Relaxed structures: In4Ga3Sb7

In In4Ga3Sb7, one Sb atom in 14 (site 2 of 3) was replaced by S, Se or Te. All runs used one cell of 28 atoms, in which the atoms and the lattice relaxed.

In4Ga3Sb7 (R3), relaxed in HSE06:
{"group": "R3", "cell": {"a": 11.915, "c": 11.035}, "sites": [["Ga", "9b", 0.1425, 0.7109, 0.1423], ["In", "3a", 0, 0, 0.1538], ["In", "9b", 0.0488, 0.2397, 0.8064], ["Sb", "3a", 0, 0, 0.8987], ["Sb", "9b", 0.0436, 0.2288, 0.5502], ["Sb", "9b", 0.1297, 0.7054, 0.9003]]}

S substituting for Sb (site 2 of 3) in In4Ga3Sb7 (R3), 1 in 14, relaxed in r2SCAN:
28
Lattice="5.9209 -3.4254 7.371 -5.9296 -3.426 7.3777 0.0037 -6.8438 -7.3707" pbc="T T T"
In 0.015 -6.818 -5.624
Ga 0.903 -9.209 -2.143
Ga -2.523 -6.387 -2.11
Sb -1.603 -8.771 -1.298
Sb 2.5 -7.256 -1.258
Sb -0.807 -4.475 -1.296
In -1.706 -8.808 1.524
In -0.847 -4.364 1.523
In 2.519 -7.363 1.574
Sb 4.298 -5.32 2.348
Sb -3.474 -3.906 2.428
Sb 1.009 -2.488 2.545
Sb 3.273 -9.882 2.611
Sb -4.227 -8.139 2.636
Sb -0.05 -6.827 2.605
In -0.814 -11.291 5.197
In 4.151 -5.383 5.188
Ga -4.187 -8.233 5.311
In -3.358 -4.026 5.268
In -0.1 -6.814 5.43
Sb 0.947 -9.328 6.278
S -2.652 -6.469 6.302
Sb 1.618 -4.723 6.308
Ga -2.528 -6.411 8.801
Ga 0.856 -9.273 8.936
Ga 1.655 -4.906 8.977
Sb -0.86 -4.524 9.723
Sb -0.001 -6.914 13.668

S substituting for Sb (site 2 of 3) in In4Ga3Sb7 (R3), 1 in 14, relaxed in PBEsol:
28
Lattice="5.8888 -3.4067 7.3336 -5.8985 -3.4074 7.3411 0.0042 -6.8077 -7.3342" pbc="T T T"
In 0.017 -6.781 -5.586
Ga 0.901 -9.156 -2.134
Ga -2.51 -6.352 -2.097
Sb -1.596 -8.729 -1.296
Sb -0.8 -4.448 -1.295
Sb 2.494 -7.214 -1.248
In -1.695 -8.762 1.511
In -0.844 -4.336 1.509
In 2.503 -7.325 1.569
Sb 4.274 -5.291 2.336
Sb -3.455 -3.889 2.417
Sb 1.006 -2.477 2.532
Sb 3.255 -9.828 2.6
Sb -4.198 -8.096 2.624
Sb -0.052 -6.787 2.591
In -0.808 -11.238 5.168
In 4.119 -5.353 5.16
In -3.343 -4.013 5.243
Ga -4.154 -8.18 5.287
In -0.105 -6.774 5.403
Sb 0.938 -9.277 6.242
S -2.635 -6.429 6.265
Sb 1.605 -4.695 6.28
Ga -2.516 -6.377 8.745
Ga 0.849 -9.228 8.888
Ga 1.647 -4.883 8.936
Sb -0.86 -4.501 9.674
Sb -0.005 -6.882 13.609

S substituting for Sb (site 2 of 3) in In4Ga3Sb7 (R3), 1 in 14, relaxed in HSE06:
28
Lattice="5.9368 -3.4326 7.3295 -5.9405 -3.4414 7.3284 -0.0058 -6.8652 -7.3247" pbc="T T T"
In 0.006 -6.843 -5.597
Ga 0.89 -9.251 -2.122
Ga -2.542 -6.405 -2.089
Sb -1.62 -8.797 -1.298
Sb 2.485 -7.284 -1.258
Sb -0.811 -4.497 -1.296
In -1.707 -8.837 1.521
In -0.856 -4.383 1.518
In 2.525 -7.377 1.571
Sb -0.862 -11.398 2.347
Sb 4.305 -5.333 2.344
Sb -3.484 -3.92 2.412
Sb 1.001 -2.496 2.516
Sb 3.281 -9.904 2.585
Sb -4.242 -8.183 2.597
Sb -0.049 -6.848 2.583
In -0.833 -11.321 5.188
In 4.177 -5.404 5.181
In -3.353 -4.041 5.249
Ga -4.195 -8.263 5.281
In -0.105 -6.832 5.407
Sb 0.931 -9.35 6.225
S -2.65 -6.486 6.254
Sb 1.629 -4.752 6.254
Ga -2.525 -6.428 8.757
Ga 0.858 -9.304 8.886
Ga 1.664 -4.919 8.924
Sb 0.006 -6.929 13.566

Se substituting for Sb (site 2 of 3) in In4Ga3Sb7 (R3), 1 in 14, relaxed in r2SCAN:
28
Lattice="5.9403 -3.4308 7.4007 -5.9437 -3.4356 7.4012 -0.0024 -6.8653 -7.4004" pbc="T T T"
In 0.003 -6.845 -5.666
Ga 0.891 -9.25 -2.146
Ga -2.536 -6.409 -2.123
Ga 1.684 -4.882 -2.116
Sb -1.609 -8.783 -1.295
Sb 2.491 -7.296 -1.27
Sb -0.833 -4.495 -1.295
In -1.719 -8.836 1.532
In -0.841 -4.382 1.531
In 2.53 -7.384 1.567
Sb -0.847 -11.387 2.381
Sb 4.314 -5.345 2.376
Sb -3.479 -3.906 2.417
Sb 3.281 -9.907 2.618
Sb -4.256 -8.172 2.619
Sb -0.04 -6.855 2.597
Sb 0.998 -2.491 2.574
In -0.826 -11.304 5.223
In 4.18 -5.396 5.215
In -3.383 -3.964 5.254
In -0.026 -6.844 5.42
Sb 0.959 -9.362 6.307
Se -2.659 -6.479 6.314
Sb 1.642 -4.734 6.327
Ga -2.525 -6.421 8.928
Ga 0.862 -9.288 8.971
Ga 1.666 -4.912 9
Sb -0.005 -6.913 13.707

Se substituting for Sb (site 2 of 3) in In4Ga3Sb7 (R3), 1 in 14, relaxed in PBEsol:
28
Lattice="5.9086 -3.4133 7.3609 -5.9133 -3.4167 7.3631 -0.0006 -6.8284 -7.3612" pbc="T T T"
In 0.006 -6.807 -5.627
Ga 0.89 -9.198 -2.135
Ga -2.523 -6.373 -2.11
Sb -1.6 -8.738 -1.292
Sb 2.484 -7.255 -1.26
Sb -0.826 -4.469 -1.292
In -1.708 -8.79 1.52
In -0.837 -4.356 1.518
In 2.516 -7.346 1.561
Sb -0.843 -11.326 2.367
Sb 4.29 -5.319 2.363
Sb -3.46 -3.889 2.405
Sb 3.265 -9.854 2.606
Sb -4.227 -8.128 2.607
Sb -0.041 -6.816 2.583
Sb 0.992 -2.479 2.561
In -0.819 -11.248 5.193
In 4.152 -5.367 5.186
In -3.369 -3.947 5.227
Ga -4.228 -8.266 5.263
In -0.029 -6.806 5.393
Sb 0.951 -9.313 6.271
Se -2.643 -6.441 6.279
Sb 1.632 -4.707 6.298
Ga 0.855 -9.242 8.922
Ga -2.515 -6.387 8.872
Ga 1.659 -4.888 8.957
Sb -0.009 -6.879 13.643

Se substituting for Sb (site 2 of 3) in In4Ga3Sb7 (R3), 1 in 14, relaxed in HSE06:
28
Lattice="5.9564 -3.4341 7.3616 -5.9562 -3.4476 7.3552 -0.0118 -6.8851 -7.3599" pbc="T T T"
In -0.006 -6.869 -5.644
Ga 0.878 -9.286 -2.128
Ga -2.556 -6.424 -2.105
Sb -1.626 -8.804 -1.295
Sb 2.479 -7.321 -1.272
Sb -0.838 -4.516 -1.295
In -1.722 -8.859 1.529
In -0.851 -4.399 1.527
In 2.536 -7.393 1.561
Sb -0.853 -11.41 2.374
Sb 4.32 -5.355 2.37
Sb -3.49 -3.919 2.403
Sb 0.99 -2.498 2.546
Sb 3.29 -9.923 2.591
Sb -4.273 -8.214 2.581
Sb -0.039 -6.872 2.575
In -0.843 -11.327 5.213
In 4.205 -5.414 5.207
In -3.381 -3.974 5.237
Ga -4.268 -8.34 5.257
In -0.032 -6.857 5.397
Sb 0.944 -9.378 6.257
Se -2.658 -6.489 6.264
Sb 1.654 -4.759 6.276
Ga 0.863 -9.312 8.924
Ga -2.525 -6.43 8.883
Ga 1.675 -4.919 8.951
Sb 0 -6.924 13.611

Te substituting for Sb (site 2 of 3) in In4Ga3Sb7 (R3), 1 in 14, relaxed in r2SCAN:
28
Lattice="5.972 -3.4438 7.444 -5.97 -3.4511 7.4389 -0.0074 -6.8979 -7.4429" pbc="T T T"
In -0.009 -6.887 -5.721
Ga 1.601 -4.994 -2.18
Ga 0.877 -9.316 -2.148
Ga -2.553 -6.443 -2.141
Sb -1.613 -8.802 -1.29
Sb 2.481 -7.356 -1.285
Sb -0.869 -4.525 -1.293
In -1.738 -8.881 1.547
In -0.834 -4.411 1.544
In 2.553 -7.419 1.559
Sb -0.835 -11.422 2.421
Sb 4.34 -5.385 2.418
Sb -3.492 -3.909 2.4
Sb 3.299 -9.951 2.628
Sb -4.297 -8.224 2.602
Sb -0.023 -6.899 2.584
Sb 0.983 -2.498 2.617
In -3.431 -3.86 5.23
In -0.844 -11.325 5.262
In 4.23 -5.419 5.259
In 0.098 -6.899 5.402
Te -2.671 -6.502 6.342
Sb 0.981 -9.422 6.351
Sb 1.68 -4.755 6.359
Ga 0.869 -9.319 9.025
Ga 1.681 -4.923 9.036
Ga -2.528 -6.443 9.116
Sb -0.016 -6.912 13.771

Te substituting for Sb (site 2 of 3) in In4Ga3Sb7 (R3), 1 in 14, relaxed in PBEsol:
28
Lattice="5.9551 -3.4323 7.3644 -5.9622 -3.4369 7.368 -0.0005 -6.875 -7.3689" pbc="T T T"
In -0.005 -6.86 -5.647
Ga 1.605 -4.974 -2.152
Ga 0.879 -9.284 -2.126
Ga -2.546 -6.418 -2.112
Sb -1.603 -8.773 -1.284
Sb 2.481 -7.332 -1.277
Sb -0.863 -4.507 -1.287
In -1.732 -8.851 1.536
In 2.545 -7.393 1.549
In -0.837 -4.394 1.534
Sb -0.83 -11.384 2.386
Sb 4.331 -5.368 2.38
Sb -3.485 -3.897 2.371
Sb 3.294 -9.914 2.593
Sb -4.282 -8.195 2.571
Sb -0.024 -6.873 2.554
Sb 0.978 -2.489 2.58
In -0.847 -11.289 5.211
In 4.215 -5.399 5.204
In -3.429 -3.847 5.188
In 0.09 -6.874 5.359
Sb 0.974 -9.392 6.277
Te -2.665 -6.476 6.269
Sb 1.676 -4.739 6.289
Ga 0.86 -9.288 8.936
Ga -2.531 -6.418 9.024
Ga 1.674 -4.906 8.952
Sb -0.024 -6.888 13.635

Te substituting for Sb (site 2 of 3) in In4Ga3Sb7 (R3), 1 in 14, relaxed in HSE06:
28
Lattice="5.9798 -3.4465 7.4222 -5.9767 -3.4567 7.4149 -0.0104 -6.9085 -7.4211" pbc="T T T"
In -0.014 -6.897 -5.712
Ga 1.604 -5.002 -2.171
Ga 0.872 -9.334 -2.142
Ga -2.56 -6.449 -2.131
Sb -1.62 -8.813 -1.282
Sb 2.481 -7.372 -1.279
Sb -0.87 -4.531 -1.284
In -0.843 -4.419 1.55
In -1.736 -8.895 1.552
In 2.556 -7.424 1.561
Sb -0.834 -11.434 2.417
Sb 4.342 -5.391 2.413
Sb -3.498 -3.916 2.398
Sb 3.308 -9.956 2.61
Sb -4.302 -8.25 2.579
Sb -0.022 -6.906 2.567
Sb 0.973 -2.498 2.595
In -3.431 -3.862 5.225
In -0.852 -11.341 5.255
In 4.24 -5.43 5.251
In 0.094 -6.91 5.382
Sb 0.971 -9.432 6.323
Te -2.668 -6.505 6.309
Sb 1.684 -4.772 6.326
Ga 0.87 -9.335 9.002
Ga 1.688 -4.927 9.01
Ga -2.531 -6.447 9.091
Sb -0.015 -6.921 13.716
